Relaxed structures: Pb2HfTiO6

In Pb2HfTiO6, every Pb atom was replaced by Mg, Ge, Sr or Sn. Each began in the structure of Pb2HfTiO6, and the atoms and the lattice relaxed within its symmetry.

Sn2HfTiO6 (I4mm), held on the lattice of Pb2HfTiO6, relaxed in PBEsol (VASP):
{"group": "I4mm", "cell": {"a": 5.656, "c": 8.186}, "sites": [["Hf", "2a", 0, 0, 0.269], ["O", "2a", 0, 0, 0.0351], ["O", "2a", 0, 0, 0.5531], ["O", "8c", 0.2448, 0.2448, 0.8132], ["Sn", "4b", 0, 0.5, 0.4806], ["Ti", "2a", 0, 0, 0.7727]]}
